Triclinic C18H14O2Te2 from first principles

This crystal was built from C18H14O2S2 (P-1) by replacing S by Te.

How was it computed?
Our DFT code relaxed the cell in r2SCAN+D3(BJ), with our DFT code's soft PAW datasets, plane waves to 500 eV, Gaussian smearing of 0.02 eV. That geometry also served for the hybrid HSE06+D3(BJ) (VASP).

Computing times, on virtual CPUs of a shared AMD EPYC server
Method | k-points | One run
r2SCAN+D3(BJ) (our DFT code) | 6×2×2 | 81 s on 1 CPU
r2SCAN+D3(BJ) (VASP) | 6×2×2 | not given
mTASK (VASP) | 6×2×2 | not given
r2SCAN+D4 (VASP) | 6×2×2 | not given
sX-LDA (VASP) | 3×1×1 | not given
HSE06+D3(BJ) (VASP) | 5×2×2 | not given
One run is the wall time to compute the 36-atom cell from scratch, at fixed geometry with those k-points, plus any analysis of its bands, orbitals and charges, which differs between methods. Semilocal runs correct the energies, forces and stresses of HSE06+D3(BJ) (VASP) for a coarse k-mesh, and a single run's time leaves them out.

An atom moved by 0.9 Å as the cell relaxed, so its bonds may not be those that it was built with. The cell's proportions changed by 65% as it relaxed. Spin-orbit coupling is left out of the properties listed below, though the crystal holds Te. The formation energy's elemental references include diamond-cubic C. The HSE06+D3(BJ) k-mesh is coarse, which can put its gap about 0.05 eV off.

Where are the atoms?
The crystal is triclinic, P-1 (No. 2), with a = 4.036 Å, b = 10.451 Å, c = 10.726 Å, α = 112.0°, β = 95.8°, γ = 90.1°. Its sites are H 2i (0.093, 0.2429, 0.7352), 2i (0.331, 0.0705, 0.4550), 2i (0.145, 0.6955, 0.4286), 2i (0.133, 0.0529, 0.2320), 2i (0.007, 0.1157, 0.0259), 2i (0.245, 0.7102, 0.0661), 2i (0.466, 0.5363, 0.1510); C 2i (0.248, 0.1647, 0.6676), 2i (0.192, 0.1464, 0.5274), 2i (0.022, 0.7698, 0.5092), 2i (0.087, 0.7643, 0.6395), 2i (0.007, 0.1463, 0.2379), 2i (0.936, 0.1806, 0.1239), 2i (0.778, 0.3024, 0.1376), 2i (0.693, 0.3537, 0.0343), 2i (0.538, 0.4743, 0.0515); O 2i (0.453, 0.1044, 0.7157); Te 2i (0.691, 0.4054, 0.3368).

What does the calculation predict?
Property | r2SCAN+D3(BJ) | HSE06+D3(BJ)
Band gap (eV) | 0.89 | 1.27
Formation energy (eV/atom) | −0.003 | n/a
Volume per atom (Å³) | 11.58 | n/a
Harmonic-mean electron mass (m_e) | 0.650 | n/a

In r2SCAN+D3(BJ) the gap is nearly direct; the valence edge is mainly C p; the conduction edge is mainly C p. r2SCAN+D3(BJ)-ATM in our DFT code has no result, as its relaxation didn't settle in 14 steps. The machine-learned potential SevenNet-l3i5+D3(BJ) has no result, as it relaxes the crystal to another structure.

What is known of its stability?
At 0 K, rVV10 in our DFT code finds almost no stiffness against one strain.